Relaxed structures: W2MoO9

Biaxial strain was applied to W2MoO9 in the (100) plane. Positive strain is tensile. Indices refer to the conventional cell of the ordered crystal (Cmmm). On the hexagonal axes of the simpler crystal in which Mo and W aren't told apart, (100) is of the type {11-20}. The atoms and the rest of the lattice relaxed, so that the only stress is the imposed one.

W2MoO9 (Cmmm), -3% biaxial strain in the (100) plane, relaxed in PBEsol (Quantum ESPRESSO):
{"group": "Cmmm", "cell": {"a": 7.455, "b": 12.384, "c": 3.678}, "sites": [["Mo", "2b", 0, 0.5, 0], ["O", "2c", 0, 0.5, 0.5], ["O", "4f", 0.25, 0.25, 0.5], ["O", "4i", 0, 0.2142, 0], ["O", "8p", 0.1808, 0.3952, 0], ["W", "4e", 0.25, 0.25, 0]]}

W2MoO9 (Cmmm), -1.5% biaxial strain in the (100) plane, relaxed in PBEsol (Quantum ESPRESSO):
{"group": "Cmmm", "cell": {"a": 7.417, "b": 12.576, "c": 3.735}, "sites": [["Mo", "2b", 0, 0.5, 0], ["O", "2c", 0, 0.5, 0.5], ["O", "4f", 0.25, 0.25, 0.5], ["O", "4i", 0, 0.2143, 0], ["O", "8p", 0.179, 0.3939, 0], ["W", "4e", 0.25, 0.25, 0]]}

W2MoO9 (Cmmm), +1.5% biaxial strain in the (100) plane, relaxed in PBEsol (Quantum ESPRESSO):
{"group": "Cmmm", "cell": {"a": 7.349, "b": 12.959, "c": 3.849}, "sites": [["Mo", "2b", 0, 0.5, 0], ["O", "2c", 0, 0.5, 0.5], ["O", "4f", 0.25, 0.25, 0.5], ["O", "4i", 0, 0.2146, 0], ["O", "8p", 0.1761, 0.3916, 0], ["W", "4e", 0.25, 0.25, 0]]}

W2MoO9 (Cmmm), +3% biaxial strain in the (100) plane, relaxed in PBEsol (Quantum ESPRESSO):
{"group": "Cmmm", "cell": {"a": 7.319, "b": 13.15, "c": 3.906}, "sites": [["Mo", "2b", 0, 0.5, 0], ["O", "2c", 0, 0.5, 0.5], ["O", "4f", 0.25, 0.25, 0.5], ["O", "4i", 0, 0.2148, 0], ["O", "8p", 0.175, 0.3906, 0], ["W", "4e", 0.25, 0.25, 0]]}

W2MoO9 (Cmmm), +3% biaxial strain in the (100) plane, other dimensions held, relaxed in PBEsol (Quantum ESPRESSO):
{"group": "Cmmm", "cell": {"a": 7.381, "b": 13.15, "c": 3.906}, "sites": [["Mo", "2b", 0, 0.5, 0], ["O", "2c", 0, 0.5, 0.5], ["O", "4f", 0.25, 0.25, 0.5], ["O", "4i", 0, 0.216, 0], ["O", "8p", 0.1743, 0.3906, 0], ["W", "4e", 0.25, 0.25, 0]]}
